Relaxed structures: CdGeAs2

In CdGeAs2, one Cd atom in 10 was replaced by Ca, Sc or Y. All runs used one cell of 40 atoms, in which the atoms and the lattice relaxed.

Ca substituting for Cd in CdGeAs2 (I-42d), 1 in 10, relaxed in r2SCAN:
{"group": "I-4", "cell": {"a": 13.498, "c": 11.221}, "sites": [["As", "8g", 0.0395, 0.6437, 0.6259], ["As", "8g", 0.0451, 0.1729, 0.3721], ["As", "8g", 0.0566, 0.1365, 0.8723], ["As", "8g", 0.0567, 0.6562, 0.1222], ["As", "8g", 0.2375, 0.2458, 0.625], ["Ca", "2b", 0, 0, 0.5], ["Cd", "2c", 0, 0.5, 0.25], ["Cd", "8g", 0.1005, 0.8013, 0.7489], ["Cd", "8g", 0.1031, 0.2969, 0.9974], ["Ge", "2a", 0, 0, 0], ["Ge", "2d", 0, 0.5, 0.75], ["Ge", "8g", 0.0999, 0.3057, 0.5007], ["Ge", "8g", 0.0999, 0.7964, 0.2492]]}

Ca substituting for Cd in CdGeAs2 (I-42d), 1 in 10, relaxed in PBEsol:
{"group": "I-4", "cell": {"a": 13.417, "c": 11.224}, "sites": [["As", "8g", 0.0413, 0.6445, 0.626], ["As", "8g", 0.0454, 0.1726, 0.3723], ["As", "8g", 0.0547, 0.6556, 0.1221], ["As", "8g", 0.056, 0.1377, 0.8721], ["As", "8g", 0.2388, 0.2472, 0.6253], ["Ca", "2b", 0, 0, 0.5], ["Cd", "2c", 0, 0.5, 0.25], ["Cd", "8g", 0.1002, 0.802, 0.7482], ["Cd", "8g", 0.1036, 0.2965, 0.9973], ["Ge", "2a", 0, 0, 0], ["Ge", "2d", 0, 0.5, 0.75], ["Ge", "8g", 0.0998, 0.3065, 0.5011], ["Ge", "8g", 0.1003, 0.7961, 0.2491]]}

Ca substituting for Cd in CdGeAs2 (I-42d), 1 in 10, relaxed in r2SCAN+D3(BJ)-ATM:
{"group": "I-4", "cell": {"a": 13.448, "c": 11.161}, "sites": [["As", "8g", 0.0397, 0.6438, 0.6259], ["As", "8g", 0.0451, 0.173, 0.3724], ["As", "8g", 0.0565, 0.6562, 0.1221], ["As", "8g", 0.0566, 0.1365, 0.8721], ["As", "8g", 0.2376, 0.2461, 0.6252], ["Ca", "2b", 0, 0, 0.5], ["Cd", "2c", 0, 0.5, 0.25], ["Cd", "8g", 0.1004, 0.8015, 0.7485], ["Cd", "8g", 0.1032, 0.2967, 0.9972], ["Ge", "2a", 0, 0, 0], ["Ge", "2d", 0, 0.5, 0.75], ["Ge", "8g", 0.0999, 0.7963, 0.2493], ["Ge", "8g", 0.0999, 0.306, 0.5009]]}

Sc substituting for Cd in CdGeAs2 (I-42d), 1 in 10, relaxed in r2SCAN:
{"group": "I-4", "cell": {"a": 13.414, "c": 11.315}, "sites": [["As", "8g", 0.0385, 0.6441, 0.6248], ["As", "8g", 0.0415, 0.1644, 0.3801], ["As", "8g", 0.0556, 0.1383, 0.8743], ["As", "8g", 0.0595, 0.6554, 0.1249], ["As", "8g", 0.2411, 0.247, 0.628], ["Cd", "2c", 0, 0.5, 0.25], ["Cd", "8g", 0.098, 0.803, 0.7453], ["Cd", "8g", 0.1007, 0.2993, 0.9992], ["Ge", "2a", 0, 0, 0], ["Ge", "2d", 0, 0.5, 0.75], ["Ge", "8g", 0.1015, 0.7989, 0.2493], ["Ge", "8g", 0.1026, 0.3033, 0.5031], ["Sc", "2b", 0, 0, 0.5]]}

Sc substituting for Cd in CdGeAs2 (I-42d), 1 in 10, relaxed in PBEsol:
{"group": "I-4", "cell": {"a": 13.336, "c": 11.304}, "sites": [["As", "8g", 0.04, 0.6449, 0.6249], ["As", "8g", 0.041, 0.1647, 0.3815], ["As", "8g", 0.0549, 0.1394, 0.8739], ["As", "8g", 0.0574, 0.6547, 0.1245], ["As", "8g", 0.243, 0.2488, 0.6291], ["Cd", "2c", 0, 0.5, 0.25], ["Cd", "8g", 0.0973, 0.805, 0.7431], ["Cd", "8g", 0.1013, 0.2988, 0.9987], ["Ge", "2a", 0, 0, 0], ["Ge", "2d", 0, 0.5, 0.75], ["Ge", "8g", 0.102, 0.7982, 0.2492], ["Ge", "8g", 0.1032, 0.3044, 0.504], ["Sc", "2b", 0, 0, 0.5]]}

Sc substituting for Cd in CdGeAs2 (I-42d), 1 in 10, relaxed in r2SCAN+D3(BJ)-ATM:
{"group": "I-4", "cell": {"a": 13.361, "c": 11.256}, "sites": [["As", "8g", 0.0387, 0.6442, 0.625], ["As", "8g", 0.0414, 0.1644, 0.3802], ["As", "8g", 0.0556, 0.1383, 0.8744], ["As", "8g", 0.0593, 0.6555, 0.1247], ["As", "8g", 0.241, 0.247, 0.6282], ["Cd", "2c", 0, 0.5, 0.25], ["Cd", "8g", 0.098, 0.8033, 0.7452], ["Cd", "8g", 0.101, 0.2993, 0.9991], ["Ge", "2a", 0, 0, 0], ["Ge", "2d", 0, 0.5, 0.75], ["Ge", "8g", 0.1014, 0.7988, 0.2493], ["Ge", "8g", 0.1025, 0.3034, 0.5031], ["Sc", "2b", 0, 0, 0.5]]}

Y substituting for Cd in CdGeAs2 (I-42d), 1 in 10, relaxed in r2SCAN:
{"group": "I-4", "cell": {"a": 13.487, "c": 11.306}, "sites": [["As", "8g", 0.0392, 0.6439, 0.6255], ["As", "8g", 0.044, 0.172, 0.3741], ["As", "8g", 0.0558, 0.1371, 0.8728], ["As", "8g", 0.0572, 0.6551, 0.123], ["As", "8g", 0.2402, 0.2473, 0.6263], ["Cd", "2c", 0, 0.5, 0.25], ["Cd", "8g", 0.0986, 0.8016, 0.7473], ["Cd", "8g", 0.1018, 0.2977, 0.9973], ["Ge", "2a", 0, 0, 0], ["Ge", "2d", 0, 0.5, 0.75], ["Ge", "8g", 0.1019, 0.3061, 0.5033], ["Ge", "8g", 0.102, 0.7966, 0.2482], ["Y", "2b", 0, 0, 0.5]]}

Y substituting for Cd in CdGeAs2 (I-42d), 1 in 10, relaxed in PBEsol:
{"group": "I-4", "cell": {"a": 13.401, "c": 11.298}, "sites": [["As", "8g", 0.0409, 0.6445, 0.6255], ["As", "8g", 0.0438, 0.172, 0.375], ["As", "8g", 0.0551, 0.6545, 0.1228], ["As", "8g", 0.0553, 0.1383, 0.8727], ["As", "8g", 0.2417, 0.249, 0.6274], ["Cd", "2c", 0, 0.5, 0.25], ["Cd", "8g", 0.0979, 0.8032, 0.7453], ["Cd", "8g", 0.1025, 0.2971, 0.9973], ["Ge", "2a", 0, 0, 0], ["Ge", "2d", 0, 0.5, 0.75], ["Ge", "8g", 0.1022, 0.307, 0.5039], ["Ge", "8g", 0.1025, 0.7962, 0.2481], ["Y", "2b", 0, 0, 0.5]]}

Y substituting for Cd in CdGeAs2 (I-42d), 1 in 10, relaxed in r2SCAN+D3(BJ)-ATM:
{"group": "I-4", "cell": {"a": 13.438, "c": 11.244}, "sites": [["As", "8g", 0.0393, 0.6438, 0.6255], ["As", "8g", 0.0439, 0.1723, 0.3744], ["As", "8g", 0.0559, 0.1371, 0.8726], ["As", "8g", 0.0568, 0.6551, 0.1229], ["As", "8g", 0.2404, 0.2475, 0.6265], ["Cd", "2c", 0, 0.5, 0.25], ["Cd", "8g", 0.0985, 0.8019, 0.7468], ["Cd", "8g", 0.102, 0.2975, 0.9971], ["Ge", "2a", 0, 0, 0], ["Ge", "2d", 0, 0.5, 0.75], ["Ge", "8g", 0.102, 0.3064, 0.5035], ["Ge", "8g", 0.1021, 0.7965, 0.2482], ["Y", "2b", 0, 0, 0.5]]}
